Relaxed structures: SnGe4SeTe4

Films of SnGe4SeTe4 with (11-20) faces were cut to different thicknesses. Each has the bulk's composition, and bare surfaces. Indices refer to the conventional cell of the ordered crystal (R3m). The in-plane lattice was held at the bulk's, and all atoms relaxed.

SnGe4SeTe4 (R3m), relaxed in r2SCAN (VASP):
{"group": "R3m", "cell": {"a": 4.194, "c": 55.308}, "sites": [["Ge", "3a", 0, 0, 0.0026], ["Ge", "3a", 0, 0, 0.2037], ["Ge", "3a", 0, 0, 0.6032], ["Ge", "3a", 0, 0, 0.804], ["Se", "3a", 0, 0, 0.099], ["Sn", "3a", 0, 0, 0.4066], ["Te", "3a", 0, 0, 0.2958], ["Te", "3a", 0, 0, 0.4968], ["Te", "3a", 0, 0, 0.6953], ["Te", "3a", 0, 0, 0.8964]]}

SnGe4SeTe4 (R3m), relaxed in PBEsol (Quantum ESPRESSO):
{"group": "R3m", "cell": {"a": 4.166, "c": 52.508}, "sites": [["Ge", "3a", 0, 0, 0.0017], ["Ge", "3a", 0, 0, 0.2023], ["Ge", "3a", 0, 0, 0.602], ["Ge", "3a", 0, 0, 0.8024], ["Se", "3a", 0, 0, 0.1009], ["Sn", "3a", 0, 0, 0.406], ["Te", "3a", 0, 0, 0.297], ["Te", "3a", 0, 0, 0.4974], ["Te", "3a", 0, 0, 0.6966], ["Te", "3a", 0, 0, 0.8973]]}

The (11-20) surface of SnGe4SeTe4 (R3m), 4.2 Å film, relaxed in r2SCAN (VASP):
20
Lattice="18.5976 0.077 0 -0.9758 7.1991 0 0 0 15.1089" pbc="T T F"
Te 12.496 2.987 6.522
Te 15.794 5.875 6.523
Sn 3.137 6.39 6.544
Te 9.188 0.138 6.602
Ge 7.326 2.182 6.625
Te 1.515 1.539 6.67
Ge -0.462 3.466 6.832
Ge 10.583 4.989 6.813
Ge 14.836 0.653 6.857
Se 5.078 4.549 7.01
Se 5.565 0.95 8.099
Ge 11.071 1.39 8.296
Ge 14.348 4.253 8.252
Ge -0.95 7.065 8.276
Te 1.027 5.139 8.439
Te 8.7 3.737 8.507
Ge 6.838 5.782 8.484
Te 16.282 2.275 8.586
Sn 3.625 2.79 8.564
Te 12.008 6.587 8.587

The (11-20) surface of SnGe4SeTe4 (R3m), 6.3 Å film, relaxed in r2SCAN (VASP):
30
Lattice="18.5976 0.077 0 -0.9758 7.1991 0 0 0 17.2178" pbc="T T F"
Te 1.299 1.508 6.522
Te 9.088 0.101 6.579
Te 12.387 2.988 6.584
Te 15.682 5.896 6.587
Sn 3.305 6.45 6.588
Ge 14.979 0.594 6.739
Se 4.904 4.483 6.675
Ge 10.7 4.878 6.718
Ge 7.354 1.958 6.754
Ge -0.279 3.47 6.769
Ge 18.552 0.16 8.609
Se 5.68 0.879 8.609
Ge 10.96 1.514 8.609
Te 16.408 2.341 8.609
Sn 3.524 3.029 8.609
Te 8.802 3.706 8.609
Ge 14.262 4.428 8.609
Te 1.221 5.261 8.609
Ge 6.72 5.804 8.609
Te 12.1 6.612 8.609
Ge -0.279 3.47 10.449
Ge 14.979 0.594 10.479
Ge 7.354 1.958 10.464
Se 4.904 4.483 10.543
Ge 10.7 4.878 10.5
Te 9.088 0.101 10.639
Te 12.387 2.988 10.634
Te 15.682 5.896 10.631
Sn 3.305 6.45 10.63
Te 1.299 1.508 10.696

The (11-20) surface of SnGe4SeTe4 (R3m), 8.4 Å film, relaxed in r2SCAN (VASP):
40
Lattice="18.5976 0.077 0 -0.9758 7.1991 0 0 0 19.3266" pbc="T T F"
Te 15.789 5.902 6.446
Te 9.168 0.115 6.514
Te 1.474 1.536 6.468
Te 12.499 3.002 6.459
Sn 3.175 6.43 6.58
Ge 7.287 2.078 6.727
Ge 14.886 0.651 6.784
Ge -0.429 3.455 6.753
Se 5.044 4.514 6.751
Ge 10.632 4.963 6.75
Ge 11.066 1.408 8.24
Ge 14.361 4.301 8.222
Ge -0.953 7.134 8.197
Se 5.549 0.893 8.336
Ge 6.799 5.757 8.345
Sn 3.567 2.875 8.396
Te 1.006 5.127 8.43
Te 16.304 2.281 8.545
Te 8.74 3.726 8.492
Te 12.036 6.589 8.537
Te 9.228 0.126 10.834
Te 12.524 2.989 10.789
Te 15.816 5.881 10.782
Te 1.494 1.527 10.896
Sn 3.079 6.475 10.931
Ge 7.287 2.157 10.981
Se 5.061 4.493 10.99
Ge 14.849 0.701 11.105
Ge -0.465 3.535 11.129
Ge 10.579 5.008 11.087
Ge 14.398 4.25 12.543
Se 5.532 0.915 12.575
Ge 11.12 1.363 12.576
Ge 6.8 5.678 12.599
Ge -0.916 7.054 12.573
Sn 3.663 2.83 12.747
Te 8.68 3.715 12.812
Te 16.277 2.302 12.881
Te 0.986 5.136 12.858
Te 12.011 6.602 12.868
